Relaxed structures: Y4N3F3

In Y4N3F3, every N atom was replaced by P or As. Each began in the structure of Y4N3F3, and the atoms and the lattice relaxed within its symmetry.

Y4N3F3 (P2/m), unstable to distortion according to a learned potential, relaxed in PBE:
{"group": "P2/m", "cell": {"a": 6.356, "b": 3.689, "c": 6.6, "beta": 90.77}, "sites": [["F", "1e", 0.5, 0.5, 0], ["F", "2n", 0.1422, 0.5, 0.3525], ["N", "1a", 0, 0, 0], ["N", "2m", 0.3333, 0, 0.6504], ["Y", "2m", 0.3266, 0, 0.3157], ["Y", "2n", 0.1806, 0.5, 0.8101]]}
